Relaxed structures: Y2O2Se

A uniaxial stress strained Y2O2Se along [0001]. Positive strain is tensile. Indices refer to the conventional cell of the ordered crystal (P-3m1). The atoms and the rest of the lattice relaxed, so that the only stress is the imposed one.

Y2O2Se (P-3m1), relaxed in PBE (VASP):
{"group": "P-3m1", "cell": {"a": 3.845, "c": 6.835}, "sites": [["O", "2d", "1/3", "2/3", 0.6258], ["Se", "1a", 0, 0, 0], ["Y", "2d", "1/3", "2/3", 0.2913]]}

Y2O2Se (P-3m1), -2% uniaxial strain along [0001], relaxed in PBE (VASP):
{"group": "P-3m1", "cell": {"a": 3.866, "c": 6.698}, "sites": [["O", "2d", "1/3", "2/3", 0.6271], ["Se", "1a", 0, 0, 0], ["Y", "2d", "1/3", "2/3", 0.2905]]}

Y2O2Se (P-3m1), -1% uniaxial strain along [0001], relaxed in PBE (VASP):
{"group": "P-3m1", "cell": {"a": 3.855, "c": 6.767}, "sites": [["O", "2d", "1/3", "2/3", 0.6264], ["Se", "1a", 0, 0, 0], ["Y", "2d", "1/3", "2/3", 0.2909]]}

Y2O2Se (P-3m1), +1% uniaxial strain along [0001], relaxed in PBE (VASP):
{"group": "P-3m1", "cell": {"a": 3.835, "c": 6.903}, "sites": [["O", "2d", "1/3", "2/3", 0.6253], ["Se", "1a", 0, 0, 0], ["Y", "2d", "1/3", "2/3", 0.2915]]}

Y2O2Se (P-3m1), +2% uniaxial strain along [0001], relaxed in PBE (VASP):
{"group": "P-3m1", "cell": {"a": 3.825, "c": 6.972}, "sites": [["O", "2d", "1/3", "2/3", 0.6249], ["Se", "1a", 0, 0, 0], ["Y", "2d", "1/3", "2/3", 0.2917]]}

Y2O2Se (P-3m1), +2% uniaxial strain along [0001], other dimensions held, relaxed in PBE (VASP):
{"group": "P-3m1", "cell": {"a": 3.845, "c": 6.972}, "sites": [["O", "2d", "1/3", "2/3", 0.6247], ["Se", "1a", 0, 0, 0], ["Y", "2d", "1/3", "2/3", 0.2922]]}
